Relaxed structures: LaRhAsF

Films of LaRhAsF were cut with (100) or (101) faces. Each has the bulk's composition, and bare surfaces. Indices refer to the conventional cell of the ordered crystal (P4/nmm). The in-plane lattice was held at the bulk's, and all atoms relaxed.

The (100) surface of LaRhAsF (P4/nmm), 12.0 Å film, relaxed in r2SCAN:
24
Lattice="4.0336 0 0 0 8.7394 0 0 0 22.9964" pbc="T T F"
F 2.017 5.245 5.709
As 0 1.029 6.195
La 0 6.273 6.435
Rh 2.017 8.712 6.659
F 0 4.267 8.025
La 2.017 2.596 8.299
Rh 0 8.704 8.547
As 2.017 7.272 8.592
F 2.017 4.331 10.357
Rh 2.017 0.097 10.541
As 0 1.504 10.477
La 0 5.959 10.569
La 2.017 2.781 12.428
As 2.017 7.236 12.52
Rh 0 8.643 12.455
F 0 4.409 12.64
Rh 2.017 0.035 14.45
As 0 1.467 14.404
La 0 6.143 14.698
F 2.017 4.472 14.972
Rh 0 0.027 16.338
La 2.017 2.466 16.561
As 2.017 7.711 16.801
F 0 3.494 17.288

The (100) surface of LaRhAsF (P4/nmm), 12.0 Å film, relaxed in PBEsol:
24
Lattice="3.9986 0 0 0 8.6443 0 0 0 22.9964" pbc="T T F"
F 1.999 5.286 5.64
As 0 1.075 6.264
La 0 6.21 6.462
Rh 1.999 8.617 6.69
F 0 4.229 8.026
La 1.999 2.56 8.348
As 1.999 7.17 8.613
Rh 0 8.6 8.569
F 1.999 4.291 10.37
Rh 1.999 0.072 10.545
As 0 1.493 10.484
La 0 5.897 10.575
La 1.999 2.747 12.421
As 1.999 7.152 12.513
Rh 0 8.572 12.451
F 0 4.353 12.626
Rh 1.999 0.044 14.428
As 0 1.474 14.383
La 0 6.084 14.649
F 1.999 4.416 14.971
Rh 0 0.027 16.307
La 1.999 2.434 16.535
As 1.999 7.57 16.732
F 0 3.358 17.356

The (100) surface of LaRhAsF (P4/nmm), 12.0 Å film, relaxed in r2SCAN+SOC:
24
Lattice="4.0351 0 0 0 8.7344 0 0 0 22.9964" pbc="T T F"
F 2.018 5.22 5.728
As 0 1.022 6.19
La 0 6.261 6.44
Rh 2.018 8.701 6.656
F 0 4.259 8.028
La 2.018 2.592 8.297
Rh 0 8.698 8.546
As 2.018 7.264 8.592
F 2.018 4.328 10.357
Rh 2.018 0.095 10.54
As 0 1.504 10.475
La 0 5.955 10.57
La 2.018 2.779 12.426
As 2.018 7.231 12.521
Rh 0 8.64 12.456
F 0 4.407 12.639
As 0 1.47 14.404
Rh 2.018 0.037 14.451
La 0 6.143 14.7
F 2.018 4.475 14.969
Rh 0 0.033 16.34
La 2.018 2.474 16.557
As 2.018 7.712 16.807
F 0 3.515 17.268

The (101) surface of LaRhAsF (P4/nmm), 10.9 Å film, relaxed in r2SCAN:
24
Lattice="9.6254 0 0 0 4.0336 0 0 0 23.2835" pbc="T T F"
As 8.276 0 6.454
F 4.55 0 6.918
Rh 8.995 2.017 7.344
La 5.751 2.017 7.643
La 1.587 0 8.179
F 3.128 2.017 8.496
Rh 8.091 0 9.034
As 9.348 2.017 9.713
As 5.832 0 10.047
F 2.297 0 10.585
Rh 7.074 2.017 10.772
La 3.771 2.017 11.196
La 9.541 0 12.087
Rh 6.239 0 12.512
F 1.391 2.017 12.699
As 7.481 2.017 13.236
As 3.965 0 13.57
Rh 5.221 2.017 14.25
F 0.559 0 14.787
La 2.101 2.017 15.104
La 7.562 0 15.64
Rh 4.318 0 15.939
F 8.763 2.017 16.366
As 5.037 2.017 16.829

The (101) surface of LaRhAsF (P4/nmm), 10.9 Å film, relaxed in PBEsol:
24
Lattice="9.5243 0 0 0 3.9986 0 0 0 23.2835" pbc="T T F"
As 8.175 0 6.492
F 4.586 0 6.922
Rh 8.926 1.999 7.388
La 5.723 1.999 7.67
La 1.566 0 8.224
F 3.088 1.999 8.482
Rh 8.022 0 9.059
As 9.269 1.999 9.761
As 5.767 0 10.051
F 2.278 0 10.587
Rh 7.011 1.999 10.782
La 3.738 1.999 11.188
La 9.435 0 12.095
Rh 6.162 0 12.501
F 1.371 1.999 12.697
As 7.406 1.999 13.233
As 3.904 0 13.523
Rh 5.151 1.999 14.224
F 0.561 0 14.802
La 2.082 1.999 15.06
La 7.45 0 15.613
Rh 4.247 0 15.895
F 8.587 1.999 16.362
As 4.998 1.999 16.791

The (101) surface of LaRhAsF (P4/nmm), 10.9 Å film, relaxed in r2SCAN+SOC:
24
Lattice="9.6215 0 0 0 4.0351 0 0 0 23.2835" pbc="T T F"
As 8.271 0 6.453
F 4.542 0 6.922
Rh 8.991 2.018 7.342
La 5.747 2.018 7.645
La 1.588 0 8.179
F 3.127 2.018 8.5
Rh 8.087 0 9.032
As 9.345 2.018 9.712
As 5.828 0 10.047
F 2.296 0 10.585
Rh 7.072 2.018 10.771
La 3.77 2.018 11.199
La 9.538 0 12.085
Rh 6.235 0 12.513
F 1.39 2.018 12.698
As 7.48 2.018 13.236
As 3.963 0 13.572
Rh 5.22 2.018 14.251
F 0.559 0 14.784
La 2.098 2.018 15.105
La 7.56 0 15.638
Rh 4.317 0 15.941
F 8.766 2.018 16.361
As 5.036 2.018 16.831
